Relaxed structures: Ca2Zn2Bi3

One point defect at a time was put into Ca2Zn2Bi3: Ca-on-Zn antisite (site 2 of 2); Bi vacancy (next to 3 Ca and 4 Zn); Bi interstitial. The perfect cell has 28 atoms. Its lattice was held, and the atoms relaxed.

Ca2Zn2Bi3 (P-1), relaxed in r2SCAN:
{"group": "P-1", "cell": {"a": 4.616, "b": 8.777, "c": 10.422, "alpha": 80.73, "beta": 77.21, "gamma": 74.75}, "sites": [["Bi", "2i", 0.1165, 0.7297, 0.0372], ["Bi", "2i", 0.3342, 0.007, 0.3238], ["Bi", "2i", 0.4044, 0.5546, 0.6363], ["Ca", "2i", 0.0878, 0.2576, 0.567], ["Ca", "2i", 0.2419, 0.3569, 0.1594], ["Zn", "2i", 0.0945, 0.9766, 0.8347], ["Zn", "2i", 0.4606, 0.2704, 0.8084]]}

Ca2Zn2Bi3 (P-1), relaxed in PBEsol:
{"group": "P-1", "cell": {"a": 4.628, "b": 8.602, "c": 10.192, "alpha": 81.38, "beta": 76.88, "gamma": 74.39}, "sites": [["Bi", "2i", 0.1151, 0.7303, 0.0396], ["Bi", "2i", 0.3298, 0.0069, 0.332], ["Bi", "2i", 0.3966, 0.5728, 0.6336], ["Ca", "2i", 0.0776, 0.2662, 0.5791], ["Ca", "2i", 0.2431, 0.3562, 0.1578], ["Zn", "2i", 0.1005, 0.9724, 0.8278], ["Zn", "2i", 0.4561, 0.2822, 0.8056]]}

Ca2Zn2Bi3 (P-1), relaxed in r2SCAN+rVV10:
{"group": "P-1", "cell": {"a": 4.595, "b": 8.707, "c": 10.344, "alpha": 92.33, "beta": 102.83, "gamma": 105.3}, "sites": [["Bi", "2i", 0.0384, 0.4413, 0.6356], ["Bi", "2i", 0.1543, 0.271, 0.0376], ["Bi", "2i", 0.3414, 0.0071, 0.675], ["Ca", "2i", 0.3448, 0.2586, 0.4313], ["Ca", "2i", 0.4013, 0.6431, 0.1594], ["Zn", "2i", 0.0707, 0.9763, 0.1654], ["Zn", "2i", 0.2674, 0.7271, 0.8075]]}

A neutral Ca-on-Zn antisite (site 2 of 2) in Ca2Zn2Bi3 (P-1), 28-atom cell, relaxed in r2SCAN:
28
Lattice="-8.4683 2.308 -0.0382 0 9.2321 0 -1.0648 -2.308 -10.1078" pbc="T T T"
Bi -3.438 2.423 -9.986
Bi -3.295 6.779 -9.778
Zn -9.352 4.654 -8.55
Ca -6.369 2.356 -8.51
Ca -6.302 6.831 -8.508
Zn -9.24 9.333 -8.445
Ca -3.238 0.064 -8.181
Zn -3.084 4.504 -8.207
Bi -9.073 6.965 -6.939
Bi -9.06 2.4 -6.78
Bi -5.763 -0.056 -6.371
Bi -5.261 4.571 -6.434
Ca -2.705 6.778 -5.636
Ca -2.583 2.51 -5.516
Ca -6.714 2.333 -4.417
Ca -6.756 6.853 -4.376
Bi -4.097 9.26 -3.876
Bi -4.165 4.627 -3.61
Bi -8.795 9.244 -3.363
Bi -0.358 2.267 -3.175
Zn -6.262 9.242 -2.019
Zn -6.365 4.585 -1.856
Zn -0.33 -0.094 -1.65
Ca -3.246 2.202 -1.681
Zn -0.364 4.669 -1.722
Ca -3.223 7.038 -1.747
Bi -6.275 6.944 -0.411
Bi -6.218 2.274 -0.337

A neutral Ca-on-Zn antisite (site 2 of 2) in Ca2Zn2Bi3 (P-1), 28-atom cell, relaxed in PBEsol:
28
Lattice="-8.2843 2.3142 0.0243 0 9.2568 0 -0.968 -2.3142 -9.8785" pbc="T T T"
Bi -3.335 2.405 -9.795
Bi -3.109 6.793 -9.449
Ca -6.202 2.367 -8.293
Zn -0.82 2.359 -8.271
Ca -6.097 6.827 -8.298
Zn -8.909 9.418 -8.096
Zn -3.014 4.458 -7.998
Ca -3.155 0.095 -7.925
Bi -8.789 7.008 -6.661
Bi -8.795 2.44 -6.432
Bi -5.2 4.567 -6.226
Bi -5.755 9.191 -6.194
Ca -2.71 6.754 -5.625
Ca -2.548 2.57 -5.449
Ca -6.423 2.341 -4.144
Ca -6.501 6.857 -4.121
Bi -3.86 9.276 -3.865
Bi -3.919 4.646 -3.454
Bi -8.597 9.299 -3.332
Bi -0.325 2.264 -3.169
Zn -6.038 9.254 -1.974
Zn -6.145 4.584 -1.769
Zn -0.404 4.7 -1.792
Zn -0.347 -0.095 -1.654
Ca -3.138 7.12 -1.671
Ca -3.148 2.133 -1.621
Bi -6.169 6.96 -0.382
Bi -6.081 2.26 -0.3

A neutral Ca-on-Zn antisite (site 2 of 2) in Ca2Zn2Bi3 (P-1), 28-atom cell, relaxed in r2SCAN+rVV10:
28
Lattice="-8.3986 2.2975 -0.0225 0 9.19 0 -1.0375 -2.2975 -10.0323" pbc="T T T"
Bi -3.399 2.41 -9.914
Bi -3.244 6.743 -9.688
Zn -9.256 4.633 -8.466
Ca -6.303 2.347 -8.439
Ca -6.233 6.8 -8.438
Zn -9.133 9.295 -8.353
Ca -3.197 0.067 -8.112
Zn -3.056 4.474 -8.133
Bi -8.978 6.933 -6.855
Bi -8.965 2.392 -6.69
Bi -5.234 4.55 -6.372
Bi -5.718 -0.054 -6.316
Ca -2.694 6.75 -5.619
Ca -2.571 2.495 -5.492
Ca -6.634 2.323 -4.348
Ca -6.682 6.823 -4.314
Bi -4.038 9.217 -3.844
Bi -4.099 4.604 -3.574
Bi -8.725 9.206 -3.344
Bi -0.353 2.258 -3.167
Zn -6.203 9.2 -1.997
Zn -6.298 4.563 -1.839
Ca -3.212 2.183 -1.66
Zn -0.366 4.652 -1.72
Ca -3.196 7.013 -1.73
Zn -0.332 -0.093 -1.643
Bi -6.221 6.912 -0.4
Bi -6.163 2.263 -0.325

A neutral Bi vacancy (next to 3 Ca and 4 Zn) in Ca2Zn2Bi3 (P-1), 28-atom cell, relaxed in r2SCAN:
27
Lattice="-8.4683 2.308 -0.0382 0 9.2321 0 -1.0648 -2.308 -10.1078" pbc="T T T"
Bi -3.03 2.312 -9.951
Bi -3.405 6.889 -9.748
Ca -6.379 2.373 -8.655
Ca -6.502 6.868 -8.638
Zn -9 4.628 -8.526
Zn -9.215 9.212 -8.483
Zn -3.236 0.082 -8.273
Zn -3.235 4.506 -8.257
Bi -0.728 -0.006 -6.872
Bi -0.738 4.611 -6.838
Bi -5.463 0.005 -6.559
Bi -5.454 4.617 -6.527
Ca -2.875 2.31 -5.801
Ca -2.93 6.912 -5.833
Ca -6.854 2.316 -4.41
Ca -6.852 6.931 -4.384
Bi -4.293 4.605 -3.712
Bi -4.313 9.243 -3.737
Bi -0.452 2.376 -3.154
Bi -0.492 6.883 -3.205
Zn -6.458 4.764 -1.903
Zn -6.516 9.113 -1.915
Zn -0.508 -0.003 -1.768
Ca -3.377 6.928 -1.676
Ca -3.308 2.29 -1.62
Zn -6.795 6.931 -0.658
Bi -6.357 2.319 -0.475

A neutral Bi vacancy (next to 3 Ca and 4 Zn) in Ca2Zn2Bi3 (P-1), 28-atom cell, relaxed in PBEsol:
27
Lattice="-8.2843 2.3142 0.0243 0 9.2568 0 -0.968 -2.3142 -9.8785" pbc="T T T"
Bi -2.758 2.333 -9.796
Bi -3.246 6.92 -9.474
Ca -6.148 2.394 -8.473
Ca -6.315 6.877 -8.434
Zn -8.598 4.607 -8.169
Zn -8.908 9.232 -8.16
Zn -3.167 0.138 -8.08
Zn -3.211 4.484 -8.066
Bi -0.663 -0.027 -6.608
Bi -0.692 4.615 -6.607
Bi -5.432 0.024 -6.4
Bi -5.448 4.615 -6.323
Ca -2.913 6.93 -5.802
Ca -2.835 2.318 -5.735
Ca -6.599 6.958 -4.176
Ca -6.608 2.316 -4.139
Bi -4.077 9.265 -3.665
Bi -4.01 4.625 -3.62
Bi -0.498 6.861 -3.158
Bi -0.426 2.416 -3.122
Zn -0.587 -0.003 -1.805
Zn -6.194 4.796 -1.825
Zn -6.271 9.113 -1.827
Ca -3.404 6.971 -1.557
Ca -3.255 2.282 -1.547
Zn -6.636 6.945 -0.592
Bi -6.258 2.332 -0.451

A neutral Bi vacancy (next to 3 Ca and 4 Zn) in Ca2Zn2Bi3 (P-1), 28-atom cell, relaxed in r2SCAN+rVV10:
27
Lattice="-8.3986 2.2975 -0.0225 0 9.19 0 -1.0375 -2.2975 -10.0323" pbc="T T T"
Bi -2.952 2.304 -9.903
Bi -3.359 6.859 -9.663
Ca -6.3 2.373 -8.595
Ca -6.435 6.829 -8.573
Zn -8.883 4.598 -8.426
Zn -9.123 9.168 -8.396
Zn -3.203 0.097 -8.21
Zn -3.21 4.475 -8.194
Bi -0.706 -0.01 -6.795
Bi -0.72 4.589 -6.77
Bi -5.437 0.011 -6.511
Bi -5.428 4.593 -6.463
Ca -2.847 2.3 -5.762
Ca -2.909 6.883 -5.804
Ca -6.783 2.303 -4.343
Ca -6.774 6.903 -4.333
Bi -4.21 4.584 -3.682
Bi -4.247 9.201 -3.713
Bi -0.494 6.832 -3.176
Bi -0.445 2.381 -3.13
Zn -6.375 4.745 -1.883
Zn -6.439 9.07 -1.892
Zn -0.519 -0.005 -1.761
Ca -3.289 2.273 -1.6
Ca -3.383 6.903 -1.642
Zn -6.75 6.9 -0.646
Bi -6.31 2.312 -0.462

A neutral Bi interstitial in Ca2Zn2Bi3 (P-1), 28-atom cell, relaxed in r2SCAN:
{"group": "P-1", "cell": {"a": 8.777, "b": 9.232, "c": 10.422, "alpha": 102.79, "beta": 92.55, "gamma": 105.25}, "sites": [["Bi", "1a", 0, 0, 0], ["Bi", "2i", 0.0094, 0.5912, 0.3394], ["Bi", "2i", 0.0178, 0.085, 0.3253], ["Bi", "2i", 0.2583, 0.8216, 0.0438], ["Bi", "2i", 0.2654, 0.3296, 0.0446], ["Bi", "2i", 0.4045, 0.761, 0.6351], ["Bi", "2i", 0.4238, 0.2664, 0.6448], ["Ca", "2i", 0.2795, 0.424, 0.4219], ["Ca", "2i", 0.2844, 0.9279, 0.4196], ["Ca", "2i", 0.3659, 0.5556, 0.8479], ["Ca", "2i", 0.3728, 0.0528, 0.8512], ["Zn", "2i", 0.1231, 0.7166, 0.7647], ["Zn", "2i", 0.1328, 0.2272, 0.7658], ["Zn", "2i", 0.2741, 0.6177, 0.1982], ["Zn", "2i", 0.3196, 0.1281, 0.1969]]}

A neutral Bi interstitial in Ca2Zn2Bi3 (P-1), 28-atom cell, relaxed in PBEsol:
{"group": "P-1", "cell": {"a": 8.602, "b": 9.257, "c": 10.192, "alpha": 103.12, "beta": 91.58, "gamma": 105.61}, "sites": [["Bi", "1a", 0, 0, 0], ["Bi", "2i", 0.0057, 0.5929, 0.3541], ["Bi", "2i", 0.0094, 0.0825, 0.341], ["Bi", "2i", 0.251, 0.8148, 0.0518], ["Bi", "2i", 0.2705, 0.336, 0.0514], ["Bi", "2i", 0.3991, 0.7573, 0.6289], ["Bi", "2i", 0.3995, 0.2573, 0.6395], ["Ca", "2i", 0.2843, 0.4198, 0.4148], ["Ca", "2i", 0.2889, 0.9275, 0.4139], ["Ca", "2i", 0.3557, 0.5512, 0.8432], ["Ca", "2i", 0.3642, 0.05, 0.8509], ["Zn", "2i", 0.0847, 0.2289, 0.7957], ["Zn", "2i", 0.1024, 0.7147, 0.773], ["Zn", "2i", 0.2946, 0.6234, 0.2125], ["Zn", "2i", 0.3217, 0.127, 0.1979]]}

A neutral Bi interstitial in Ca2Zn2Bi3 (P-1), 28-atom cell, relaxed in r2SCAN+rVV10:
{"group": "P-1", "cell": {"a": 8.707, "b": 9.19, "c": 10.344, "alpha": 102.83, "beta": 92.33, "gamma": 105.3}, "sites": [["Bi", "1a", 0, 0, 0], ["Bi", "2i", 0.0089, 0.592, 0.3421], ["Bi", "2i", 0.0169, 0.0857, 0.3283], ["Bi", "2i", 0.2582, 0.8209, 0.0446], ["Bi", "2i", 0.2653, 0.3307, 0.0453], ["Bi", "2i", 0.4031, 0.7607, 0.6348], ["Bi", "2i", 0.4219, 0.2657, 0.644], ["Ca", "2i", 0.2807, 0.4239, 0.4209], ["Ca", "2i", 0.2847, 0.9282, 0.419], ["Ca", "2i", 0.365, 0.5552, 0.8477], ["Ca", "2i", 0.3713, 0.0525, 0.8514], ["Zn", "2i", 0.1193, 0.7158, 0.7672], ["Zn", "2i", 0.1291, 0.2271, 0.7682], ["Zn", "2i", 0.2758, 0.6186, 0.2], ["Zn", "2i", 0.3198, 0.1282, 0.1974]]}
